Relaxed structures: SrHfO3

Biaxial strain was applied to SrHfO3 in the (100) plane. Positive strain is tensile. The atoms and the rest of the lattice relaxed, so that the only stress is the imposed one.

SrHfO3 (I4/mcm), +1.5% biaxial strain in the (100) plane, relaxed in r2SCAN:
{"group": "Ibam", "cell": {"a": 5.683, "b": 5.829, "c": 8.419}, "sites": [["Hf", "4c", 0, 0, 0], ["O", "4a", 0, 0, 0.25], ["O", "8j", 0.1952, 0.3029, 0], ["Sr", "4b", 0, 0.5, 0.25]]}

SrHfO3 (I4/mcm), +1.5% biaxial strain in the (100) plane, relaxed in PBEsol:
{"group": "Ibam", "cell": {"a": 5.653, "b": 5.8, "c": 8.395}, "sites": [["Hf", "4c", 0, 0, 0], ["O", "4a", 0, 0, 0.25], ["O", "8j", 0.1919, 0.3061, 0], ["Sr", "4b", 0, 0.5, 0.25]]}

SrHfO3 (I4/mcm), +3% biaxial strain in the (100) plane, relaxed in r2SCAN:
{"group": "Ibam", "cell": {"a": 5.626, "b": 5.915, "c": 8.543}, "sites": [["Hf", "4c", 0, 0, 0], ["O", "4a", 0, 0, 0.25], ["O", "8j", 0.1949, 0.3016, 0.5], ["Sr", "4b", 0, 0.5, 0.25]]}

SrHfO3 (I4/mcm), +3% biaxial strain in the (100) plane, relaxed in PBEsol:
{"group": "Ibam", "cell": {"a": 5.595, "b": 5.886, "c": 8.519}, "sites": [["Hf", "4c", 0, 0, 0], ["O", "4a", 0, 0, 0.25], ["O", "8j", 0.1915, 0.3047, 0.5], ["Sr", "4b", 0, 0.5, 0.25]]}

SrHfO3 (I4/mcm), +4.5% biaxial strain in the (100) plane, relaxed in r2SCAN:
{"group": "Ibam", "cell": {"a": 5.571, "b": 6.001, "c": 8.668}, "sites": [["Hf", "4c", 0, 0, 0], ["O", "4a", 0, 0, 0.25], ["O", "8j", 0.195, 0.3001, 0.5], ["Sr", "4b", 0, 0.5, 0.25]]}

SrHfO3 (I4/mcm), +4.5% biaxial strain in the (100) plane, relaxed in PBEsol:
{"group": "Ibam", "cell": {"a": 5.54, "b": 5.971, "c": 8.643}, "sites": [["Hf", "4c", 0, 0, 0], ["O", "4a", 0, 0, 0.25], ["O", "8j", 0.1914, 0.3031, 0.5], ["Sr", "4b", 0, 0.5, 0.25]]}

SrHfO3 (I4/mcm), +4.5% biaxial strain in the (100) plane, other dimensions held, relaxed in r2SCAN:
{"group": "Ibam", "cell": {"a": 5.743, "b": 6.001, "c": 8.668}, "sites": [["Hf", "4c", 0, 0, 0], ["O", "4a", 0, 0, 0.25], ["O", "8j", 0.2022, 0.2955, 0], ["Sr", "4b", 0, 0.5, 0.25]]}

SrHfO3 (I4/mcm), +4.5% biaxial strain in the (100) plane, other dimensions held, relaxed in PBEsol:
{"group": "Ibam", "cell": {"a": 5.714, "b": 5.971, "c": 8.643}, "sites": [["Hf", "4c", 0, 0, 0], ["O", "4a", 0, 0, 0.25], ["O", "8j", 0.1987, 0.2987, 0], ["Sr", "4b", 0, 0.5, 0.25]]}
